Relaxed structures: Ti4AlSi3

The amount of As in Ti4AlSi3 was varied, by putting it in place of one Si atom (next to 4 Si and 8 Ti) in cells of 32 and 16 atoms. In each cell the atoms and the lattice relaxed.

Ti4AlSi3 (I4/mmm), relaxed in r2SCAN (VASP):
{"group": "I4/mmm", "cell": {"a": 5.477, "c": 7.794}, "sites": [["Al", "2b", 0, 0, 0.5], ["Si", "2a", 0, 0, 0], ["Si", "4c", 0, 0.5, 0], ["Ti", "8f", 0.25, 0.25, 0.25]]}

As substituting for Si (next to 4 Si and 8 Ti) in Ti4AlSi3 (I4/mmm), 8.33% As, relaxed in r2SCAN (VASP):
{"group": "I4/mmm", "cell": {"a": 7.791, "c": 15.532}, "sites": [["Al", "4c", 0, 0.5, 0], ["Al", "4e", 0, 0, 0.2487], ["As", "2a", 0, 0, 0], ["Si", "2b", 0, 0, 0.5], ["Si", "4d", 0, 0.5, 0.25], ["Si", "8f", 0.25, 0.25, 0.25], ["Si", "8h", 0.2405, 0.2405, 0.5], ["Ti", "16n", 0, 0.2497, 0.3733], ["Ti", "16n", 0, 0.2515, 0.1248]]}

As substituting for Si (next to 4 Si and 8 Ti) in Ti4AlSi3 (I4/mmm), 8.33% As, relaxed in PBEsol (GPAW):
{"group": "I4/mmm", "cell": {"a": 7.754, "c": 15.42}, "sites": [["Al", "4c", 0, 0.5, 0], ["Al", "4e", 0, 0, 0.2487], ["As", "2a", 0, 0, 0], ["Si", "2b", 0, 0, 0.5], ["Si", "4d", 0, 0.5, 0.25], ["Si", "8f", 0.25, 0.25, 0.25], ["Si", "8h", 0.2415, 0.2415, 0.5], ["Ti", "16n", 0, 0.2496, 0.3734], ["Ti", "16n", 0, 0.2515, 0.1248]]}

As substituting for Si (next to 4 Si and 8 Ti) in Ti4AlSi3 (I4/mmm), 16.7% As, relaxed in r2SCAN (VASP):
{"group": "P4/mmm", "cell": {"a": 5.532, "c": 7.752}, "sites": [["Al", "1b", 0, 0, 0.5], ["Al", "1c", 0.5, 0.5, 0], ["As", "1d", 0.5, 0.5, 0.5], ["Si", "1a", 0, 0, 0], ["Si", "2e", 0, 0.5, 0.5], ["Si", "2f", 0, 0.5, 0], ["Ti", "8r", 0.2487, 0.2487, 0.2467]]}

As substituting for Si (next to 4 Si and 8 Ti) in Ti4AlSi3 (I4/mmm), 16.7% As, relaxed in PBEsol (GPAW):
{"group": "P4/mmm", "cell": {"a": 5.508, "c": 7.691}, "sites": [["Al", "1b", 0, 0, 0.5], ["Al", "1c", 0.5, 0.5, 0], ["As", "1d", 0.5, 0.5, 0.5], ["Si", "1a", 0, 0, 0], ["Si", "2e", 0, 0.5, 0.5], ["Si", "2f", 0, 0.5, 0], ["Ti", "8r", 0.2487, 0.2487, 0.247]]}
